Relaxed structures: Cu2ZnSnS4

In Cu2ZnSnS4, every Sn atom was replaced by Ge, Hf or Pb. Each began in the structure of Cu2ZnSnS4, and the atoms and the lattice relaxed within its symmetry.

Cu2ZnSnS4 (P-42m), relaxed in r2SCAN (VASP):
{"group": "P-42m", "cell": {"a": 5.404, "c": 5.423}, "sites": [["Cu", "2e", 0, 0.5, 0], ["S", "4n", 0.2577, 0.2577, 0.2346], ["Sn", "1c", 0, 0, 0.5], ["Zn", "1b", 0.5, 0.5, 0.5]]}

Cu2ZnSnS4 (P-42m), relaxed in PBEsol (VASP):
{"group": "P-42m", "cell": {"a": 5.376, "c": 5.381}, "sites": [["Cu", "2e", 0, 0.5, 0], ["S", "4n", 0.2592, 0.2592, 0.2309], ["Sn", "1c", 0, 0, 0.5], ["Zn", "1b", 0.5, 0.5, 0.5]]}

Cu2ZnGeS4 (P-42m), relaxed in PBEsol (VASP):
{"group": "P-42m", "cell": {"a": 5.25, "c": 5.282}, "sites": [["Cu", "2e", 0, 0.5, 0], ["Ge", "1c", 0, 0, 0.5], ["S", "4n", 0.246, 0.246, 0.2438], ["Zn", "1b", 0.5, 0.5, 0.5]]}

Cu2ZnPbS4 (P-42m), relaxed in PBEsol (VASP):
{"group": "P-42m", "cell": {"a": 5.469, "c": 5.407}, "sites": [["Cu", "2e", 0, 0.5, 0], ["Pb", "1c", 0, 0, 0.5], ["S", "4n", 0.2688, 0.2688, 0.2196], ["Zn", "1b", 0.5, 0.5, 0.5]]}

Cu2ZnGeS4 (P-42m), held on the lattice of Cu2ZnSnS4, relaxed in r2SCAN (VASP):
{"group": "P-42m", "cell": {"a": 5.404, "c": 5.424}, "sites": [["Cu", "2e", 0, 0.5, 0], ["Ge", "1c", 0, 0, 0.5], ["S", "4n", 0.2434, 0.2434, 0.2486], ["Zn", "1b", 0.5, 0.5, 0.5]]}

Cu2ZnGeS4 (P-42m), held on the lattice of Cu2ZnSnS4, relaxed in PBEsol (VASP):
{"group": "P-42m", "cell": {"a": 5.376, "c": 5.381}, "sites": [["Cu", "2e", 0, 0.5, 0], ["Ge", "1c", 0, 0, 0.5], ["S", "4n", 0.2453, 0.2453, 0.2443], ["Zn", "1b", 0.5, 0.5, 0.5]]}
